Monoclinic Bi3SbS2TeSe3 from first principles

This crystal was modelled from Bi3SbS2Te4 (Cm; itself made from Bi2Te3 by substitution) by replacing 75% of the Te by Se in an ordered pattern.

We optimised the atoms and lattice with plane-wave r2SCAN+D3(BJ) in VASP, keeping the symmetry. We then ran the hybrid HSE06+D3(BJ) (VASP) on the result. For comparison we relaxed it with rev-vdW-DF2 (VASP).

Computing times, on virtual CPUs of a shared Intel Xeon server
Method | k-points | One run
r2SCAN+D3(BJ) (VASP) | 6×3×6 | not given
r2SCAN+D3(BJ) (GPAW) | 6×3×6 | 22 min on 8 CPUs
rev-vdW-DF2 (VASP) | 6×3×6 | not given
r2SCAN+rVV10 (VASP) | 6×3×6 | not given
HSE06+D3(BJ) (VASP) | 3×2×3 | not given
One run is the wall time to compute the 10-atom cell from scratch, at fixed geometry with those k-points, plus any analysis of its bands, orbitals and charges, which differs between methods.

Spin-orbit coupling is left out of the properties listed below, though the crystal holds Bi and Te. The formation energy's elemental references include the S8 molecule.

The crystal is monoclinic (Cm). Its primitive cell in fractional coordinates:
a, b, c = 4.116, 7.129, 10.008 Å; α, β, γ = 96.72°, 101.87°, 90°
S 0.4978 0.4973 0.9955
S 0.8296 0.6087 0.6592
Sb 0.0942 0.6875 0.1885
Se 0.1745 0.4021 0.3489
Se 0.9985 0.9991 0.997
Se 0.324 0.1114 0.648
Te 0.6829 0.8828 0.3658
Bi 0.9058 0.3092 0.8116
Bi 0.5924 0.2069 0.1849
Bi 0.4003 0.795 0.8005

Sb has 2 S at 3.01, 2 Se at 2.72 to 3.07 and 2 Te at 2.93 Å.

Band gap (eV): r2SCAN+D3(BJ) gives 0.53, HSE06+D3(BJ) gives 0.72, rev-vdW-DF2 gives 0.27
Formation energy (eV/atom): r2SCAN+D3(BJ) gives −0.387, rev-vdW-DF2 gives −0.366
Volume per atom (Å³): r2SCAN+D3(BJ) gives 28.53, rev-vdW-DF2 gives 28.47
Harmonic-mean electron mass (m_e): r2SCAN+D3(BJ) gives 0.236
Harmonic-mean hole mass (m_e): r2SCAN+D3(BJ) gives 0.30

In r2SCAN+D3(BJ) the gap is direct.

Its r2SCAN+D3(BJ) energy of mixing from Bi3SbS2Te4 and Bi3SbS2Se4 in the Cm structure is −11 meV/atom.